Relaxed structures: Mg3ZnO4

A uniaxial stress strained Mg3ZnO4 along [100]. Positive strain is tensile. Indices refer to the conventional cell of the ordered crystal (Pmmm). On the cubic axes of the simpler crystal in which Mg and Zn aren't told apart, [100] is of the type <110>. The atoms and the rest of the lattice relaxed, so that the only stress is the imposed one.

Mg3ZnO4 (Pmmm), -1% uniaxial strain along [100], relaxed in PBEsol (VASP):
{"group": "Pmmm", "cell": {"a": 2.963, "b": 4.238, "c": 5.98}, "sites": [["Mg", "1c", 0, 0, 0.5], ["Mg", "2t", 0.5, 0.5, 0.2496], ["O", "1e", 0, 0.5, 0], ["O", "1g", 0, 0.5, 0.5], ["O", "2s", 0.5, 0, 0.2556], ["Zn", "1a", 0, 0, 0]]}

Mg3ZnO4 (Pmmm), -2% uniaxial strain along [100], relaxed in PBEsol (VASP):
{"group": "Pmmm", "cell": {"a": 2.933, "b": 4.252, "c": 5.987}, "sites": [["Mg", "1c", 0, 0, 0.5], ["Mg", "2t", 0.5, 0.5, 0.2496], ["O", "1e", 0, 0.5, 0], ["O", "1g", 0, 0.5, 0.5], ["O", "2s", 0.5, 0, 0.2557], ["Zn", "1a", 0, 0, 0]]}

Mg3ZnO4 (Pmmm), -3% uniaxial strain along [100], relaxed in PBEsol (VASP):
{"group": "Pmmm", "cell": {"a": 2.903, "b": 4.266, "c": 5.995}, "sites": [["Mg", "1c", 0, 0, 0.5], ["Mg", "2t", 0.5, 0.5, 0.2495], ["O", "1e", 0, 0.5, 0], ["O", "1g", 0, 0.5, 0.5], ["O", "2s", 0.5, 0, 0.2558], ["Zn", "1a", 0, 0, 0]]}

Mg3ZnO4 (Pmmm), -3% uniaxial strain along [100], other dimensions held, relaxed in PBEsol (VASP):
{"group": "Pmmm", "cell": {"a": 2.903, "b": 4.224, "c": 5.973}, "sites": [["Mg", "1c", 0, 0, 0.5], ["Mg", "2t", 0.5, 0.5, 0.2497], ["O", "1e", 0, 0.5, 0], ["O", "1g", 0, 0.5, 0.5], ["O", "2s", 0.5, 0, 0.256], ["Zn", "1a", 0, 0, 0]]}
